Relaxed structures: Ag2CuSn

Films of Ag2CuSn with (100) faces were cut to different thicknesses. Each has the bulk's composition, and bare surfaces. Indices refer to the conventional cell of the ordered crystal (Pmn21). The in-plane lattice was held at the bulk's, and all atoms relaxed.

The (100) surface of Ag2CuSn (Pmn21), 4.6 Å film, relaxed in PBEsol (GPAW):
8
Lattice="4.9875 0 0 0 5.8226 0 0 0 15.3111" pbc="T T F"
Sn 3.394 2.947 6.398
Ag 0.841 1.442 6.467
Ag 3.331 5.791 6.47
Cu 0.894 4.377 6.689
Cu 4.094 1.466 8.622
Ag 1.656 2.88 8.841
Ag 4.147 4.353 8.844
Sn 1.593 0.035 8.913
